Hexagonal BaNi2Cu3 from first principles

The starting structure is a calculated one from the Alexandria database (agm002294777).

Method
Structure relaxed by r2SCAN in a DFT program. Relaxed separately: the hybrid HSE06.

Computing times, on virtual CPUs of a shared Intel Xeon server
Method | k-points | One run
r2SCAN | 9×9×10 | 79 s on 1 CPU
r2SCAN+SOC | 9×9×10 | 3 min on 1 CPU
HSE06 | 7×7×8 | 60 s on 6 CPUs
One run is the wall time to compute the 6-atom cell from scratch, at fixed geometry with those k-points, plus any analysis of its bands, orbitals and charges, which differs between methods.

The properties listed below are for a state with no moment on Ni. The plasma energy is the unscreened one, from the bands' slopes on the Fermi surface, which was sampled on a fine grid of its own, and not on the k-mesh. It is not the plasmon's energy, which is shifted by transitions between bands. Among metals that have been measured, Drude fits to optical data mostly come within 10% of such values for simple and noble metals. They are up to about 40% lower for transition metals and their compounds, and lower still for strongly correlated ones. The mean over directions is a root mean square. The resistivity is only the part that phonons cause in a perfect, ordered crystal, by the Boltzmann equation with harmonic phonons and no thermal expansion. In tests, half of 74 compounds measured 1.1 to 2 times r2SCAN's value, or 1.2 to 2.1 times PBEsol's, in part from their defects. A quarter measured more, carbides often several times as much, and a few about a third less than was computed. The mean over directions is the inverse of the mean conductivity, and is near a polycrystal's value. HSE06 tends to make a metal's bands too wide and its moments too large, so a GGA is often nearer to measurement.

Structure
data_BaNi2Cu3
_symmetry_space_group_name_H-M 'P6/mmm'
_symmetry_Int_Tables_number 191
_cell_length_a 5.236
_cell_length_b 5.236
_cell_length_c 3.943
_cell_angle_alpha 90
_cell_angle_beta 90
_cell_angle_gamma 120
loop_
_atom_site_label
_atom_site_fract_x
_atom_site_fract_y
_atom_site_fract_z
Ni1 0.3333 0.6667 0
Cu1 0 0.5 0.5
Ba1 0 0 0

Stability
At 0 K, r2SCAN finds no imaginary vibration in a supercell of 72 atoms. In r2SCAN it is unstable against its elements.

Properties
Property | r2SCAN | HSE06
Formation energy (eV/atom) | 0.077 | 0.065
Volume per atom (Å³) | 15.60 | 16.01
Resistivity from phonons at 300 K (mean over directions), in μΩ cm | 17.5 | n/a
Drude plasma energy (mean over directions), in eV | 4.08 | n/a

It has no band gap in r2SCAN. It has none in HSE06 either.